Relaxed structures: CdZnTe2

Films of CdZnTe2 with (11-20) faces were cut to different thicknesses. Each has the bulk's composition, and bare surfaces. The in-plane lattice was held at the bulk's, and all atoms relaxed.

The (11-20) surface of CdZnTe2 (P3m1), 6.7 Å film, relaxed in PBE (VASP):
12
Lattice="7.4571 0 0 0 7.8107 0 0 0 17.4964" pbc="T T F"
Te 4.845 1.469 6.234
Te 0.86 6.395 6.42
Cd 3.555 6.913 6.914
Zn 7.252 0.887 7.048
Cd 3.895 2.454 8.748
Te 0.953 2.598 8.748
Te 4.863 5.185 8.748
Zn 0.145 5.299 8.748
Zn 7.252 0.887 10.448
Cd 3.555 6.913 10.582
Te 0.86 6.395 11.077
Te 4.845 1.469 11.262
